Relaxed structures from a DFT study of Ta on Al's site in AlAs (F-43m); neutral

They can include metastable forms, forms that only their symmetry keeps from distorting, and reference structures, such as a clean host or a free molecule. Many lattices were held, and may come from another functional.

A supercell with the defect (31 Al, 32 As and 1 Ta atoms, net moment 2 μB), relaxed in r2SCAN:
64
Lattice="0 11.3537 0 -11.3537 0 0 0 0 11.3537" pbc="T T T"
Al -5.676 0 0
Ta 0.001 0 -0.001
Al -2.858 2.859 0.002
Al -5.676 5.677 0
Al 0 5.677 0
Al -8.495 8.496 0.002
As -4.26 1.419 1.42
As -7.087 4.267 1.424
As -1.42 4.26 1.42
As -9.934 7.093 1.42
As -4.268 7.086 1.424
As -7.094 9.933 1.421
As -9.892 1.461 1.462
As -1.462 9.891 1.462
Al -5.675 2.839 2.839
Al -8.514 5.679 2.839
Al -2.839 5.676 2.839
Al -5.678 8.515 2.839
Al -2.858 0.003 2.858
Al -0.002 2.859 2.858
Al -11.351 8.496 2.858
Al -8.495 11.352 2.858
As -7.087 1.424 4.268
As -1.42 1.419 4.26
As -9.93 4.267 4.268
As -4.258 4.257 4.258
As -7.096 7.095 4.258
As -1.424 7.086 4.268
As -9.934 9.933 4.26
As -4.268 9.93 4.268
Al -5.676 0 5.676
Al 0 0 5.676
Al -8.514 2.839 5.678
Al -2.839 2.839 5.675
Al -5.676 5.677 5.676
Al 0 5.677 5.676
Al -8.514 8.515 5.675
Al -2.839 8.515 5.678
As -9.934 1.419 7.094
As -4.268 1.424 7.087
As -7.096 4.258 7.096
As -1.424 4.267 7.087
As -9.93 7.086 7.087
As -4.258 7.095 7.096
As -7.087 9.929 7.087
As -1.42 9.933 7.094
Al -8.495 0.003 8.495
Al -5.678 2.839 8.514
Al -11.351 2.859 8.495
Al -8.514 5.676 8.514
Al -2.839 5.679 8.514
Al -5.675 8.515 8.514
Al -0.002 8.496 8.495
Al -2.858 11.352 8.495
As -7.094 1.419 9.934
As -1.462 1.461 9.893
As -9.934 4.26 9.934
As -4.268 4.267 9.93
As -7.087 7.086 9.93
As -1.42 7.093 9.934
As -9.892 9.891 9.892
As -4.26 9.933 9.934
Al -8.495 2.859 11.351
Al -2.858 8.496 11.351

A supercell with the defect (107 Al, 108 As and 1 Ta atoms, net moment 2 μB), relaxed in r2SCAN:
216
Lattice="0 17.0306 0 -17.0306 0 0 0 0 17.0306" pbc="T T T"
Al -11.352 0 0
Al -5.678 0 0
Ta 0 0 0
Al -8.515 2.84 0
Al -2.86 2.861 0.002
Al -11.345 5.685 -0.001
Al -5.685 5.685 0.001
Al 0 5.678 0
Al -14.191 8.515 0
Al -8.515 8.516 0
Al -2.84 8.515 0
Al -11.345 11.346 0.001
Al -5.685 11.346 -0.001
Al 0 11.352 0
Al -14.17 14.17 0.002
Al -8.515 14.191 0
As -9.934 1.419 1.42
As -4.262 1.42 1.421
As -12.758 4.273 1.423
As -7.098 4.259 1.42
As -1.421 4.261 1.421
As -15.611 7.097 1.42
As -9.931 7.1 1.421
As -4.259 7.098 1.42
As -12.771 9.933 1.42
As -7.1 9.931 1.421
As -1.419 9.934 1.419
As -15.61 12.769 1.421
As -9.933 12.771 1.42
As -4.273 12.758 1.423
As -12.769 15.61 1.421
As -7.097 15.611 1.419
As -15.567 1.463 1.462
As -1.464 15.567 1.464
Al -8.515 0 2.84
Al -11.349 2.84 2.84
Al -5.679 2.839 2.839
Al -14.19 5.681 2.84
Al -8.515 5.678 2.84
Al -2.839 5.679 2.839
Al -11.352 8.516 2.84
Al -5.678 8.515 2.84
Al 0 8.515 2.84
Al -2.84 11.349 2.84
Al -14.191 11.351 2.839
Al -8.516 11.353 2.84
Al -11.351 14.191 2.839
Al -5.681 14.191 2.84
Al -2.861 0.002 2.861
Al -0.002 2.861 2.86
Al -17.028 14.17 2.861
Al -14.17 17.028 2.86
As -12.758 1.423 4.273
As -7.098 1.42 4.259
As -1.421 1.42 4.261
As -15.607 4.272 4.273
As -9.933 4.259 4.26
As -4.258 4.258 4.258
As -12.771 7.098 4.26
As -7.096 7.096 4.259
As -1.42 7.097 4.259
As -15.611 9.933 4.259
As -9.935 9.934 4.259
As -4.26 9.933 4.26
As -12.773 12.772 4.258
As -7.098 12.771 4.26
As -1.423 12.758 4.273
As -15.61 15.61 4.261
As -9.933 15.61 4.259
As -4.273 15.607 4.273
Al -11.345 -0.001 5.685
Al -5.685 0.001 5.685
Al 0 0 5.678
Al -14.19 2.84 5.682
Al -8.515 2.84 5.678
Al -2.839 2.84 5.679
Al -11.353 5.678 5.678
Al -5.677 5.677 5.677
Al -0.001 5.685 5.685
Al -14.191 8.516 5.678
Al -8.515 8.515 5.677
Al -2.84 8.515 5.678
Al 0.001 11.346 5.685
Al -11.353 11.354 5.677
Al -5.678 11.353 5.678
Al -14.191 14.191 5.679
Al -8.516 14.191 5.678
Al -2.84 14.191 5.681
As -15.611 1.419 7.097
As -9.931 1.421 7.1
As -4.259 1.42 7.098
As -12.771 4.259 7.098
As -7.096 4.259 7.096
As -1.42 4.259 7.098
As -15.609 7.1 7.1
As -9.934 7.096 7.097
As -4.259 7.096 7.096
As -12.772 9.934 7.096
As -7.097 9.934 7.097
As -1.421 9.931 7.1
As -15.611 12.771 7.098
As -9.935 12.772 7.096
As -4.26 12.771 7.098
As -12.772 15.61 7.098
As -7.1 15.609 7.1
As -1.419 15.611 7.097
Al -14.191 0 8.515
Al -8.515 0 8.515
Al -2.84 0 8.515
Al -11.352 2.84 8.516
Al -5.678 2.84 8.515
Al 0 2.84 8.515
Al -14.191 5.678 8.516
Al -8.515 5.678 8.515
Al -2.84 5.678 8.515
Al -11.353 8.515 8.515
Al -5.677 8.515 8.515
Al 0 8.516 8.515
Al -14.191 11.353 8.515
Al -8.515 11.353 8.515
Al -2.84 11.353 8.516
Al -11.352 14.191 8.515
Al -5.678 14.191 8.516
Al 0 14.191 8.515
As -12.772 1.42 9.933
As -7.1 1.421 9.931
As -1.42 1.419 9.934
As -15.611 4.259 9.933
As -9.935 4.259 9.935
As -4.26 4.259 9.933
As -12.772 7.096 9.935
As -7.097 7.096 9.934
As -1.421 7.1 9.931
As -15.609 9.931 9.931
As -9.934 9.934 9.934
As -4.259 9.934 9.935
As -12.771 12.771 9.933
As -7.096 12.772 9.935
As -1.42 12.771 9.933
As -15.611 15.611 9.934
As -9.931 15.609 9.931
As -4.259 15.61 9.933
Al -11.345 0.001 11.345
Al -5.685 -0.001 11.345
Al -2.84 2.84 11.349
Al 0.001 5.685 11.345
Al -0.001 11.346 11.345
Al -14.19 14.191 11.349
Al 0 0 11.352
Al -14.191 2.84 11.351
Al -8.516 2.84 11.352
Al -11.354 5.677 11.354
Al -5.678 5.678 11.353
Al -14.191 8.515 11.352
Al -8.515 8.515 11.353
Al -2.84 8.516 11.352
Al -11.353 11.353 11.353
Al -5.677 11.354 11.353
Al -8.515 14.191 11.352
Al -2.839 14.191 11.351
As -15.61 1.42 12.769
As -9.933 1.42 12.772
As -4.273 1.423 12.758
As -12.773 4.258 12.773
As -7.098 4.259 12.771
As -1.423 4.273 12.758
As -15.611 7.098 12.772
As -9.935 7.096 12.772
As -4.26 7.098 12.771
As -12.771 9.933 12.771
As -7.096 9.934 12.772
As -1.42 9.933 12.772
As -15.607 12.758 12.758
As -9.933 12.771 12.771
As -4.258 12.773 12.773
As -12.758 15.607 12.758
As -7.098 15.61 12.772
As -1.421 15.61 12.769
Al -14.169 0.002 14.169
Al -8.515 0 14.191
Al -11.351 2.84 14.191
Al -5.682 2.84 14.19
Al -17.029 2.861 14.169
Al -14.191 5.679 14.191
Al -8.516 5.678 14.191
Al -2.84 5.681 14.19
Al -11.352 8.515 14.191
Al -5.678 8.516 14.191
Al 0 8.515 14.191
Al -14.19 11.349 14.19
Al -8.515 11.353 14.191
Al -2.839 11.351 14.191
Al -11.349 14.191 14.19
Al -5.679 14.191 14.191
Al -0.002 14.17 14.17
Al -2.86 17.028 14.17
As -12.769 1.42 15.61
As -7.097 1.419 15.611
As -1.462 1.463 15.568
As -15.61 4.261 15.61
As -9.933 4.259 15.611
As -4.273 4.272 15.607
As -12.772 7.098 15.611
As -7.1 7.1 15.609
As -1.419 7.097 15.611
As -15.611 9.934 15.611
As -9.931 9.931 15.609
As -4.259 9.933 15.611
As -12.758 12.758 15.607
As -7.098 12.771 15.611
As -1.421 12.769 15.61
As -15.567 15.568 15.568
As -9.934 15.611 15.611
As -4.262 15.61 15.61
Al -14.169 2.861 17.029
Al -2.861 14.17 17.028

A supercell with the defect (31 Al, 32 As and 1 Ta atoms, net moment 2 μB), relaxed in HSE06 with r2SCAN's correction to the forces for the k-mesh:
64
Lattice="0 11.3524 0 -11.3524 0 0 0 0 11.3524" pbc="T T T"
Al -5.676 0 0
Ta 0.001 0 -0.001
Al -2.858 2.858 0.002
Al -5.676 5.677 -0.001
Al 0 5.677 0
Al -8.494 8.495 0.002
As -4.26 1.419 1.42
As -7.086 4.266 1.424
As -1.42 4.259 1.42
As -9.933 7.092 1.42
As -4.267 7.085 1.424
As -7.093 9.932 1.42
As -9.891 1.462 1.463
As -1.463 9.89 1.463
Al -5.674 2.839 2.838
Al -8.513 5.678 2.838
Al -2.838 5.675 2.838
Al -5.677 8.514 2.838
Al -2.857 0.003 2.857
Al -0.002 2.858 2.858
Al -11.35 8.495 2.857
Al -8.494 11.351 2.858
As -7.086 1.423 4.267
As -1.42 1.419 4.26
As -9.929 4.266 4.267
As -4.258 4.257 4.258
As -7.095 7.094 4.258
As -1.424 7.085 4.267
As -9.933 9.932 4.26
As -4.267 9.929 4.267
Al -5.676 0.001 5.676
Al 0.001 0 5.676
Al -8.513 2.839 5.677
Al -2.838 2.839 5.674
Al -5.676 5.676 5.676
Al 0.001 5.677 5.676
Al -8.513 8.514 5.674
Al -2.838 8.514 5.677
As -9.933 1.419 7.094
As -4.267 1.423 7.086
As -7.096 4.257 7.096
As -1.424 4.266 7.086
As -9.929 7.085 7.086
As -4.258 7.095 7.095
As -7.086 9.929 7.086
As -1.42 9.932 7.094
Al -8.494 0.003 8.494
Al -5.677 2.839 8.513
Al -11.35 2.858 8.494
Al -8.513 5.675 8.513
Al -2.838 5.678 8.513
Al -5.674 8.514 8.513
Al -0.002 8.495 8.494
Al -2.858 11.351 8.494
As -7.093 1.419 9.933
As -1.463 1.462 9.891
As -9.933 4.259 9.933
As -4.267 4.266 9.929
As -7.086 7.085 9.929
As -1.42 7.092 9.933
As -9.89 9.889 9.89
As -4.26 9.932 9.933
Al -8.494 2.858 11.35
Al -2.857 8.495 11.35

A supercell with the defect (31 Al, 32 As and 1 Ta atoms, net moment 2 μB), relaxed in PBEsol with r2SCAN's correction to the forces for the k-mesh:
64
Lattice="0 11.3638 0 -11.3638 0 0 0 0 11.3638" pbc="T T T"
Al -5.681 0 0
Ta 0 0 0
Al -2.859 2.859 0.005
Al -5.681 5.682 0
Al 0 5.682 0
Al -8.504 8.505 0.005
As -9.916 1.448 1.449
As -4.265 1.42 1.421
As -7.095 4.269 1.426
As -1.421 4.264 1.421
As -9.943 7.099 1.421
As -4.27 7.094 1.426
As -7.1 9.943 1.421
As -1.449 9.915 1.449
Al -5.68 2.842 2.841
Al -8.522 5.684 2.841
Al -2.841 5.681 2.841
Al -5.683 8.523 2.841
Al -2.859 0.006 2.859
Al -0.005 2.859 2.859
Al -11.357 8.505 2.859
Al -8.504 11.358 2.859
As -7.095 1.425 4.27
As -1.421 1.42 4.265
As -9.939 4.269 4.27
As -4.262 4.261 4.262
As -7.103 7.102 4.262
As -1.426 7.094 4.27
As -9.943 9.943 4.265
As -4.27 9.938 4.27
Al -5.681 0 5.681
Al 0 0 5.681
Al -8.522 2.842 5.683
Al -2.841 2.842 5.68
Al -5.681 5.682 5.681
Al 0 5.682 5.681
Al -8.522 8.523 5.68
Al -2.841 8.523 5.683
As -9.943 1.42 7.1
As -4.27 1.425 7.095
As -7.103 4.261 7.103
As -1.426 4.269 7.095
As -9.939 7.094 7.095
As -4.262 7.102 7.103
As -7.095 9.938 7.095
As -1.421 9.943 7.1
Al -8.504 0.006 8.504
Al -5.683 2.842 8.522
Al -11.357 2.859 8.504
Al -8.522 5.681 8.522
Al -2.841 5.684 8.522
Al -5.68 8.523 8.522
Al -0.005 8.505 8.504
Al -2.859 11.358 8.504
As -7.1 1.42 9.944
As -1.449 1.448 9.916
As -9.943 4.264 9.944
As -4.27 4.269 9.939
As -7.095 7.094 9.939
As -1.421 7.099 9.944
As -9.916 9.915 9.916
As -4.265 9.943 9.944
Al -8.504 2.859 11.357
Al -2.859 8.505 11.357
